Computed properties of Zr4C3P (Pm-3m)

Zr4C3P was built from ZrC (Fm-3m) by replacing 25% of the C by P in an ordered pattern.

Method
Structure relaxed by r2SCAN in the program VASP. Relaxed separately: PBEsol (VASP).

Computing times, on virtual CPUs of a shared Intel Xeon server
Method | k-points | One run
r2SCAN (VASP) | 8×8×8 | 2.4 min on 1 CPU
PBEsol (VASP) | 8×8×8 | 68 s on 1 CPU
MS0 (VASP) | 8×8×8 | 4.4 min on 1 CPU
LAK (VASP) | 8×8×8 | 2.4 min on 2 CPUs
HSE06 (VASP) | 6×6×6 | 5.2 min on 16 CPUs
One run is the wall time to compute the 8-atom cell from scratch, at fixed geometry with those k-points, plus any analysis of its bands, orbitals and charges, which differs between methods. HSE06 (VASP) takes its exact exchange from every second k-point along each axis.

The formation energy's elemental references include diamond-cubic C and orthorhombic P. The thermal expansion is from quasi-harmonic theory to first order, for the perfect crystal. Against 74 measured crystals, r2SCAN's mean coefficient was typically 10% off, and one time in ten 30% or more. PBEsol's was no worse, at 9% and 21%. The phonons were computed in supercells, with k-meshes of their own and a smearing of 0.3 eV. The learned potential's expansion is only a rough guide: typically 10% off PBEsol's, and at times a third or more. A metal's electrons add a small part, which the learned potential leaves out. The heat capacity is that of harmonic phonons and any free electrons at the static lattice, with the work of expansion. Against 65 measured crystals, the heat capacity in r2SCAN or PBEsol was typically 1.5% off, and one time in ten 5% or more.

Structure
The crystal is cubic (Pm-3m). Its primitive cell in POSCAR format:
Zr4C3P
1.0
0 0 4.8763
0 -4.8763 0
4.8763 0 0
P C Zr
1 3 4
Direct
0.5 0.5 0.5
0.5 0 0
0 0.5 0
0 0 0.5
0 0 0
0 0.5 0.5
0.5 0 0.5
0.5 0.5 0

Properties
Property | Method and value
Formation energy (eV/atom) | r2SCAN gives −0.984, PBEsol gives −0.861
Volume per atom (Å³) | r2SCAN gives 14.49, PBEsol gives 14.11
Mean linear thermal expansion coefficient at 300 K (10⁻⁶/K) | r2SCAN gives 8.49, PBEsol gives 7.74
Heat capacity at constant pressure at 300 K (J/(K·mol of atoms)) | r2SCAN gives 20.7, PBEsol gives 20.6

It has no band gap in r2SCAN, and the states at the Fermi level are mainly Zr d and C p. It has none in HSE06 either. The machine-learned potential PET-OMAD-S disagrees on the mean linear thermal expansion coefficient at 300 K, giving 5.22 × 10⁻⁶/K.

Stability
At 0 K, r2SCAN finds no imaginary vibration at the zone centre. Its r2SCAN energy of mixing from ZrC and ZrP in the Fm-3m structure is +201 meV/atom.